Relaxed structures: In2TeS

Hydrostatic pressure was applied to In2TeS. The atoms and the lattice relaxed at each pressure.

In2TeS (R-3m), at 0.5 GPa, relaxed in PBEsol (GPAW):
{"group": "R-3m", "cell": {"a": 4.157, "c": 19.977}, "sites": [["In", "6c", 0, 0, 0.2409], ["S", "3b", 0, 0, 0.5], ["Te", "3a", 0, 0, 0]]}

In2TeS (R-3m), at 1 GPa, relaxed in PBEsol (GPAW):
{"group": "R-3m", "cell": {"a": 4.148, "c": 19.905}, "sites": [["In", "6c", 0, 0, 0.2409], ["S", "3b", 0, 0, 0.5], ["Te", "3a", 0, 0, 0]]}

In2TeS (R-3m), at 1.5 GPa, relaxed in PBEsol (GPAW):
{"group": "R-3m", "cell": {"a": 4.138, "c": 19.838}, "sites": [["In", "6c", 0, 0, 0.2408], ["S", "3b", 0, 0, 0.5], ["Te", "3a", 0, 0, 0]]}
